PrVOSe2 (C2/m)

This crystal was derived from LaVOSe2 (C2/m) by replacing La by Pr.

We optimised the atoms and lattice with plane-wave PBEsol in VASP, keeping the symmetry. For comparison we relaxed it with the machine-learned potential MACE-MPA-0.

Computing times, on virtual CPUs of a shared Intel Xeon server
Method | k-points | One run
PBEsol (VASP) | 9×9×4 | not given
HSE06 (VASP) | 5×5×2 | not given
MACE-MPA-0 | n/a | under 1 s on 1 CPU
PBEsol+DMFT (w2dynamics) | 10×10×4 | 34 min on 8 CPUs
One run is the wall time to compute the 10-atom cell from scratch, at fixed geometry with those k-points, plus any analysis of its bands, orbitals and charges, which differs between methods. DMFT's k-points and times are for primitive cells, which can have fewer atoms, and one run covers its bands and all the iterations of its loop.

PBEsol: Without U the 4f levels lie too near the Fermi level. The density of states is a broadened average over interpolated bands, and can be 20% or more from the value at the Fermi level itself. The spins were started parallel, and another order may lie lower.

Monoclinic, C2/m (No. 12), with a = 11.360 Å, b = 3.801 Å, c = 8.226 Å, β = 90.8°
O 4i (1/3, 0, 0.560)
V 2a (0, 0, 0), 2d (0, 1/2, 1/2)
Se 4i (0.0507, 0, 0.701), 4i (0.6431, 0, 0.036)
Pr 4i (0.2267, 0, 0.306)

Property | Method and value
Formation energy (eV/atom) | PBEsol gives −1.894
Spin moment per atom (μB) | PBEsol gives 0.80
Volume per atom (Å³) | PBEsol gives 17.76, MACE-MPA-0 gives 19.64
Bulk modulus (GPa) | MACE-MPA-0 gives 80
Density of states at E_F (states/eV per atom) | PBEsol gives 1.77

It has no band gap in PBEsol, and the states at the Fermi level are mainly Pr f and V d. Dynamical mean-field theory (PBEsol+DMFT in w2dynamics; U = 5.8 eV and J = 0.64 eV on V d; a static U of 8 eV on O p and 3 eV on Se p; no 4f states) describes the paramagnet at 600 K. Such results depend on U and J, and some true Mott insulators stay metals. The paramagnet is a metal whose carriers scatter strongly off the large moments of V, so no mass enhancement is given. It has unscreened d moments of up to 2.1 μB.

At 0 K, MACE-MPA-0 finds no imaginary vibration in a supercell of 80 atoms.